Relaxed structures: In3AlAs3Sb

In In3AlAs3Sb, one Sb atom in 4 was replaced by P or S. All runs used one cell of 32 atoms, in which the atoms and the lattice relaxed.

In3AlAs3Sb (Pmm2), relaxed in r2SCAN:
{"group": "Pmm2", "cell": {"a": 4.333, "b": 8.616, "c": 6.127}, "sites": [["Al", "1b", 0, 0.5, 0.2225], ["As", "1c", 0.5, 0, 0.5083], ["As", "2g", 0, 0.2549, 0.0093], ["In", "1a", 0, 0, 0.2601], ["In", "2h", 0.5, 0.2469, 0.7591], ["Sb", "1d", 0.5, 0.5, 0.4722]]}

In3AlAs3Sb (Pmm2), relaxed in HSE06:
{"group": "Pmm2", "cell": {"a": 4.332, "b": 8.614, "c": 6.127}, "sites": [["Al", "1b", 0, 0.5, 0.223], ["As", "1c", 0.5, 0, 0.5082], ["As", "2g", 0, 0.2548, 0.009], ["In", "1a", 0, 0, 0.26], ["In", "2h", 0.5, 0.247, 0.759], ["Sb", "1d", 0.5, 0.5, 0.4727]]}

P substituting for Sb in In3AlAs3Sb (Pmm2), 1 in 4, relaxed in r2SCAN:
{"group": "Fmm2", "cell": {"a": 17.129, "b": 17.191, "c": 12.163}, "sites": [["Al", "8c", 0, 0.1147, 0.5033], ["Al", "8c", 0, 0.1261, 0.0144], ["As", "8b", 0.25, 0.25, 0.37], ["As", "8d", 0.2479, 0, 0.3713], ["As", "16e", 0.1208, 0.1233, 0.6165], ["As", "16e", 0.1212, 0.1236, 0.1237], ["In", "8d", 0.1187, 0, 0.2558], ["In", "8d", 0.1281, 0, 0.7449], ["In", "16e", 0.1253, 0.2486, 0.7439], ["In", "16e", 0.2492, 0.1246, 0.9967], ["P", "4a", 0, 0, 0.3896], ["Sb", "4a", 0, 0, 0.8883], ["Sb", "8c", 0, 0.247, 0.3897]]}

P substituting for Sb in In3AlAs3Sb (Pmm2), 1 in 4, relaxed in PBEsol:
{"group": "Fmm2", "cell": {"a": 17.073, "b": 17.136, "c": 12.114}, "sites": [["Al", "8c", 0, 0.1145, 0.5031], ["Al", "8c", 0, 0.1261, 0.0145], ["As", "8b", 0.25, 0.25, 0.37], ["As", "8d", 0.2479, 0, 0.3715], ["As", "16e", 0.121, 0.1234, 0.6166], ["As", "16e", 0.1216, 0.1235, 0.1239], ["In", "8d", 0.1187, 0, 0.2558], ["In", "8d", 0.1282, 0, 0.7449], ["In", "16e", 0.1252, 0.2486, 0.7439], ["In", "16e", 0.2492, 0.1247, 0.9966], ["P", "4a", 0, 0, 0.3888], ["Sb", "4a", 0, 0, 0.888], ["Sb", "8c", 0, 0.2469, 0.3898]]}

P substituting for Sb in In3AlAs3Sb (Pmm2), 1 in 4, relaxed in HSE06:
{"group": "Fmm2", "cell": {"a": 17.125, "b": 17.189, "c": 12.161}, "sites": [["Al", "8c", 0, 0.1148, 0.5031], ["Al", "8c", 0, 0.1261, 0.0142], ["As", "8b", 0.25, 0.25, 0.3701], ["As", "8d", 0.2479, 0, 0.3714], ["As", "16e", 0.1209, 0.1233, 0.6168], ["As", "16e", 0.1213, 0.1236, 0.1238], ["In", "8d", 0.1187, 0, 0.2557], ["In", "8d", 0.128, 0, 0.745], ["In", "16e", 0.1253, 0.2487, 0.744], ["In", "16e", 0.2492, 0.1246, 0.9967], ["P", "4a", 0, 0, 0.3891], ["Sb", "4a", 0, 0, 0.8881], ["Sb", "8c", 0, 0.247, 0.3895]]}

S substituting for Sb in In3AlAs3Sb (Pmm2), 1 in 4, relaxed in r2SCAN:
{"group": "Fmm2", "cell": {"a": 17.143, "b": 17.213, "c": 12.279}, "sites": [["Al", "8c", 0, 0.1145, 0.5101], ["Al", "8c", 0, 0.1275, 0.0125], ["As", "8b", 0.25, 0.25, 0.368], ["As", "8d", 0.2461, 0, 0.3725], ["As", "16e", 0.121, 0.1255, 0.1212], ["As", "16e", 0.1214, 0.1225, 0.6184], ["In", "8d", 0.1218, 0, 0.2471], ["In", "8d", 0.129, 0, 0.7474], ["In", "16e", 0.1252, 0.2484, 0.7439], ["In", "16e", 0.25, 0.1258, 0.4956], ["S", "4a", 0, 0, 0.4007], ["Sb", "4a", 0, 0, 0.889], ["Sb", "8c", 0, 0.2442, 0.3895]]}

S substituting for Sb in In3AlAs3Sb (Pmm2), 1 in 4, relaxed in PBEsol:
{"group": "Fmm2", "cell": {"a": 17.091, "b": 17.163, "c": 12.217}, "sites": [["Al", "8c", 0, 0.1142, 0.5089], ["Al", "8c", 0, 0.1273, 0.0127], ["As", "8b", 0.25, 0.25, 0.3681], ["As", "8d", 0.2465, 0, 0.3733], ["As", "16e", 0.1212, 0.1254, 0.1218], ["As", "16e", 0.1215, 0.1224, 0.6182], ["In", "8d", 0.1222, 0, 0.2479], ["In", "8d", 0.1291, 0, 0.7473], ["In", "16e", 0.1251, 0.2482, 0.7438], ["In", "16e", 0.2498, 0.126, 0.9959], ["S", "4a", 0, 0, 0.3967], ["Sb", "4a", 0, 0, 0.8886], ["Sb", "8c", 0, 0.2445, 0.3896]]}

S substituting for Sb in In3AlAs3Sb (Pmm2), 1 in 4, relaxed in HSE06:
{"group": "Fmm2", "cell": {"a": 17.141, "b": 17.242, "c": 12.263}, "sites": [["Al", "8c", 0, 0.1146, 0.5088], ["Al", "8c", 0, 0.1272, 0.0126], ["As", "8b", 0.25, 0.25, 0.3685], ["As", "8d", 0.2466, 0, 0.3733], ["As", "16e", 0.1211, 0.1254, 0.1219], ["As", "16e", 0.1213, 0.1223, 0.6182], ["In", "8d", 0.123, 0, 0.247], ["In", "8d", 0.1287, 0, 0.7472], ["In", "16e", 0.1251, 0.2482, 0.7439], ["In", "16e", 0.25, 0.1259, 0.9957], ["S", "4a", 0, 0, 0.3983], ["Sb", "4a", 0, 0, 0.889], ["Sb", "8c", 0, 0.2447, 0.3895]]}
